Relaxed structures from a DFT study of interstitial Na in SnO (P4/nmm)

They can include metastable forms and reference structures, such as a clean host or a free molecule. Learned potentials proposed many of the starting structures, and made any amorphous part.

A periodic cell (NaO24Sn24, charge +1), relaxed in r2SCAN+rVV10:
49
Lattice="7.5891 -3.7946 4.7668 3.7946 7.5891 -4.7668 -3.7946 7.5891 4.7668" pbc="T T T"
Sn 2.852 2.856 -1.372
Sn 2.844 6.638 -1.195
Sn 6.684 6.744 -1.152
Sn 2.889 10.424 -1.114
O 0.97 2.844 -0.069
O 4.742 2.854 -0.057
O 2.853 4.734 -0.054
O 6.675 4.786 -0.096
O 0.915 6.671 -0.073
O 4.754 6.681 -0.054
O 2.842 8.507 0.003
O 0.963 10.436 -0.014
O 6.651 8.522 0.23
O 4.703 10.423 0.211
Sn 0.847 0.85 1.055
Sn 4.856 0.864 1.073
Sn 8.537 4.739 1.105
Sn 0.861 4.844 1.07
Sn 4.859 4.845 1.065
Sn 0.961 8.54 1.131
Sn 0.951 12.336 1.114
Na 2.852 2.847 1.303
Sn 4.667 8.475 1.261
Sn 6.641 -0.937 3.577
Sn 6.56 2.889 3.611
Sn 2.874 6.532 3.625
Sn -0.931 6.641 3.584
Sn 6.638 6.623 3.614
Sn 2.83 10.429 3.554
Sn 6.588 10.383 3.552
Sn 2.835 2.839 3.998
O 6.603 -2.88 4.676
O 6.619 0.966 4.711
O -2.877 6.611 4.676
O 0.961 6.602 4.745
O 2.87 8.494 4.673
O 6.626 8.527 4.75
O -0.936 8.554 4.712
O 4.714 10.422 4.734
O 4.773 -0.926 4.775
O -0.945 4.76 4.765
O 6.641 4.759 4.785
O 4.75 6.616 4.781
O 4.774 2.857 4.961
O 2.843 4.745 4.995
Sn 4.733 8.542 5.88
Sn 4.818 0.892 6.025
Sn 0.869 4.791 6.032
Sn 4.804 4.792 6.025

A periodic cell (NaO50Sn50, charge +1), relaxed in r2SCAN+rVV10:
101
Lattice="0 -11.3837 4.7668 -7.5891 3.7946 9.5336 -11.3837 3.7946 -4.7668" pbc="T T T"
Sn -12.387 -0.893 -1.221
Sn -8.534 -0.932 -1.22
Sn -12.33 2.859 -1.14
Sn -8.532 2.889 -1.103
O -10.42 -4.738 -0.095
O -12.352 -2.812 -0.089
O -8.536 -2.848 -0.092
O -4.724 -2.817 -0.077
O -10.452 -0.914 -0.095
O -6.617 -0.916 -0.084
O -2.841 -0.946 -0.049
O -12.338 0.955 -0.008
O -8.53 0.952 -0.023
O -4.725 0.96 -0.026
O -14.226 2.845 0.004
O -10.437 2.844 0.027
Sn -10.529 -2.736 1.043
Sn -10.532 -6.741 1.051
Sn -6.54 -6.739 1.064
Sn -2.842 -2.84 1.115
Sn -6.544 -2.738 1.058
Sn -10.426 0.942 1.132
Sn -6.633 0.949 1.132
Sn -2.84 0.952 1.114
Sn -14.217 0.951 1.165
Sn -14.232 4.733 1.173
Na -8.543 -4.738 1.302
Sn -0.944 -8.533 3.543
Sn -4.737 -8.519 3.608
Sn -12.322 -0.966 3.626
Sn -4.745 -0.956 3.637
Sn -12.321 2.826 3.609
Sn -8.533 2.814 3.609
Sn -16.113 2.855 3.598
Sn -12.28 -4.757 3.681
Sn -4.794 -4.732 3.677
Sn -8.53 -0.998 3.681
Sn -8.531 -4.746 4.001
O -0.964 -10.453 4.675
O -2.821 -8.53 4.734
O -2.861 -4.73 4.75
O -16.119 0.95 4.746
O -18.043 6.614 4.683
O -6.621 -8.535 4.786
O -12.319 -6.66 4.815
O -4.738 -6.65 4.799
O -14.207 -4.757 4.77
O -12.325 -2.847 4.805
O -4.747 -2.833 4.814
O -14.228 -0.959 4.759
O -10.442 -0.963 4.8
O -6.626 -0.957 4.808
O -12.331 0.937 4.769
O -8.534 0.925 4.774
O -4.737 0.94 4.784
O -14.222 2.847 4.761
O -10.425 2.828 4.762
O -6.633 2.826 4.752
O -12.313 4.729 4.754
O -16.118 4.757 4.751
O -8.528 -6.669 4.984
O -10.449 -4.752 4.984
O -6.612 -4.746 4.99
O -8.532 -2.83 4.994
Sn -2.831 -6.64 5.898
Sn -14.234 -2.86 5.91
Sn -14.227 0.948 5.899
Sn -10.433 0.946 5.925
Sn -6.636 0.952 5.931
Sn -18.018 4.738 5.888
Sn -14.22 4.738 5.896
Sn -6.575 -6.706 6.05
Sn -10.479 -6.708 6.051
Sn -10.488 -2.794 6.051
Sn -6.579 -2.79 6.061
Sn -16.124 -0.946 8.145
Sn -12.282 -4.79 8.33
Sn -16.117 -4.747 8.322
Sn -12.339 -0.944 8.326
Sn -8.566 2.804 8.3
Sn -12.296 2.89 8.304
Sn -4.721 -8.564 8.377
Sn -8.523 -4.754 8.385
Sn -4.733 -4.753 8.373
Sn -8.541 -0.951 8.361
O -8.526 -6.658 9.522
O -4.735 -6.662 9.52
O -14.2 -4.769 9.46
O -10.417 -4.752 9.524
O -6.632 -4.749 9.527
O -12.307 -2.866 9.466
O -16.123 -2.836 9.453
O -8.533 -2.842 9.526
O -14.245 -0.944 9.458
O -10.45 -0.945 9.504
O -6.634 -0.941 9.512
O -8.546 0.943 9.508
Sn -10.421 -6.65 10.674
Sn -6.635 -6.662 10.659
Sn -10.427 -2.838 10.66
Sn -6.632 -2.836 10.656

A periodic cell (NaO24Sn24, charge +1), relaxed in HSE06:
49
Lattice="7.5891 -3.7946 4.7668 3.7946 7.5891 -4.7668 -3.7946 7.5891 4.7668" pbc="T T T"
Sn 2.848 2.853 -1.352
Sn 2.845 6.64 -1.18
Sn 6.685 6.74 -1.134
Sn 2.889 10.426 -1.102
O 0.963 2.847 -0.076
O 4.746 2.854 -0.066
O 2.849 4.735 -0.063
O 6.67 4.787 -0.085
O 0.917 6.663 -0.066
O 4.756 6.672 -0.045
O 2.84 8.508 0.007
O 0.965 10.434 -0.01
O 6.655 8.529 0.215
O 4.711 10.424 0.201
Sn 0.85 0.855 1.04
Sn 4.853 4.836 1.05
Sn 4.851 0.868 1.062
Sn 8.537 4.738 1.093
Sn 0.864 4.843 1.062
Sn 0.957 8.536 1.117
Sn 0.95 12.336 1.098
Sn 4.676 8.48 1.234
Na 2.849 2.847 1.328
Sn 6.642 -0.933 3.58
Sn 6.563 2.885 3.624
Sn 2.871 6.535 3.637
Sn -0.929 6.644 3.592
Sn 6.64 6.621 3.627
Sn 2.83 10.43 3.566
Sn 6.591 10.387 3.576
Sn 2.837 2.84 4
O 6.607 -2.874 4.684
O 6.624 0.965 4.721
O -2.872 6.617 4.684
O 2.861 8.494 4.68
O 6.622 8.526 4.748
O -0.936 8.555 4.703
O 4.712 10.418 4.735
O 4.779 -0.925 4.777
O -0.944 4.763 4.767
O 6.638 4.759 4.784
O 0.96 6.609 4.754
O 4.749 6.61 4.78
O 4.77 2.859 4.951
O 2.845 4.739 4.982
Sn 4.731 8.539 5.867
Sn 4.811 0.898 6.009
Sn 0.877 4.786 6.012
Sn 4.798 4.786 6.013

A periodic cell (NaO24Sn24, net moment 1 μB), relaxed in HSE06:
49
Lattice="7.5891 -3.7946 4.7668 3.7946 7.5891 -4.7668 -3.7946 7.5891 4.7668" pbc="T T T"
Sn 2.845 2.839 -1.389
Sn 2.84 6.632 -1.181
Sn 6.683 6.728 -1.148
Sn 2.882 10.418 -1.109
O 0.958 2.84 -0.067
O 4.75 2.857 -0.059
O 2.842 4.736 -0.061
O 10.402 4.698 -0.077
O 6.668 4.79 -0.083
O 0.915 6.676 -0.056
O 4.753 6.679 -0.044
O 2.838 8.51 0.013
O 0.963 10.446 -0.011
O 6.656 8.523 0.219
O 4.71 10.422 0.201
Sn 0.855 0.849 1.047
Sn 4.855 0.869 1.062
Sn 8.541 4.744 1.099
Sn 4.858 4.849 1.065
Sn 0.864 4.853 1.069
Sn 0.959 8.559 1.132
Sn 0.96 12.351 1.121
Na 2.851 2.848 1.309
Sn 4.679 8.487 1.254
Sn 6.649 -0.946 3.583
Sn 6.567 2.886 3.621
Sn 2.873 6.528 3.627
Sn -0.93 6.633 3.577
Sn 6.637 6.62 3.626
Sn 2.824 10.424 3.559
Sn 6.593 10.372 3.559
Sn 2.835 2.829 3.992
O 6.626 0.967 4.718
O -2.871 6.613 4.679
O -0.934 8.547 4.693
O 2.862 8.489 4.679
O 4.705 10.422 4.734
O 4.782 -0.924 4.779
O -0.938 4.757 4.763
O 6.636 4.765 4.792
O 0.959 6.608 4.751
O 4.742 6.612 4.778
O 6.625 8.526 4.761
O 4.769 2.863 4.941
O 2.839 4.735 4.972
Sn 4.736 8.549 5.874
Sn 4.814 0.904 6.014
Sn 0.88 4.794 6.014
Sn 4.791 4.793 6.025

A periodic cell (NaO24Sn24, charge +1), relaxed in DD-RSH-CAM:
49
Lattice="7.5891 -3.7946 4.7668 3.7946 7.5891 -4.7668 -3.7946 7.5891 4.7668" pbc="T T T"
Sn 2.847 2.853 -1.339
Sn 2.847 6.641 -1.161
Sn 6.684 6.73 -1.121
Sn 2.881 10.425 -1.087
O 0.964 2.844 -0.083
O 4.748 2.856 -0.073
O 2.849 4.734 -0.069
O 10.402 4.71 -0.076
O 6.671 4.786 -0.075
O 0.92 6.665 -0.055
O 4.757 6.67 -0.036
O 2.84 8.509 0.012
O 0.963 10.435 -0.01
O 6.652 8.528 0.203
O 4.711 10.421 0.193
Sn 0.85 0.857 1.019
Sn 4.847 0.869 1.036
Sn 0.867 4.84 1.036
Sn 4.851 4.833 1.03
Sn 8.538 4.737 1.084
Sn 0.959 8.541 1.106
Sn 0.948 12.333 1.088
Sn 4.678 8.483 1.221
Na 2.849 2.846 1.331
Sn 6.64 -0.933 3.61
Sn 6.57 2.887 3.645
Sn -0.933 6.641 3.617
Sn 6.638 6.62 3.642
Sn 2.833 10.429 3.585
Sn 6.592 10.388 3.586
Sn 2.874 6.545 3.656
Sn 2.838 2.841 4.022
O 6.624 0.967 4.728
O -2.875 6.616 4.693
O 2.864 8.497 4.692
O 6.625 8.527 4.743
O -0.938 8.557 4.695
O 4.718 10.42 4.734
O 4.773 -0.929 4.778
O -0.948 4.758 4.772
O 6.643 4.76 4.785
O 0.96 6.61 4.757
O 4.75 6.615 4.78
O 4.77 2.859 4.944
O 2.842 4.741 4.971
Sn 4.739 8.542 5.852
Sn 4.804 0.898 5.986
Sn 0.877 4.782 5.991
Sn 4.795 4.785 5.982

A periodic cell (NaO24Sn24, net moment 1 μB), relaxed in DD-RSH-CAM:
49
Lattice="7.5891 -3.7946 4.7668 3.7946 7.5891 -4.7668 -3.7946 7.5891 4.7668" pbc="T T T"
Sn 2.843 2.838 -1.377
Sn 2.841 6.631 -1.156
Sn 6.683 6.723 -1.13
Sn 2.878 10.42 -1.089
O 0.961 2.84 -0.065
O 4.746 2.855 -0.058
O 2.841 4.732 -0.059
O 10.404 4.699 -0.074
O 6.666 4.789 -0.076
O 0.915 6.673 -0.049
O 4.755 6.677 -0.036
O 2.838 8.512 0.016
O 0.961 10.445 -0.01
O 6.656 8.53 0.203
O 4.717 10.423 0.187
Sn 0.858 0.852 1.03
Sn 4.85 0.871 1.047
Sn 4.854 4.844 1.05
Sn 8.543 4.743 1.079
Sn 0.868 4.85 1.055
Sn 0.957 8.559 1.115
Sn 0.958 12.35 1.101
Sn 4.684 8.493 1.232
Na 2.851 2.848 1.315
Sn 6.652 -0.944 3.604
Sn 6.57 2.885 3.642
Sn 2.873 6.534 3.646
Sn -0.93 6.634 3.599
Sn 6.636 6.618 3.644
Sn 2.822 10.423 3.58
Sn 6.595 10.375 3.576
Sn 2.837 2.831 3.988
O 6.628 0.968 4.726
O -2.872 6.615 4.684
O 2.859 8.49 4.688
O -0.934 8.55 4.695
O 4.706 10.421 4.732
O 4.782 -0.924 4.779
O -0.938 4.757 4.767
O 6.635 4.764 4.793
O 0.96 6.61 4.755
O 4.742 6.612 4.779
O 6.624 8.527 4.756
O 4.764 2.863 4.932
O 2.841 4.731 4.96
Sn 4.738 8.55 5.855
Sn 4.809 0.907 5.993
Sn 0.885 4.791 5.992
Sn 4.788 4.791 6.005
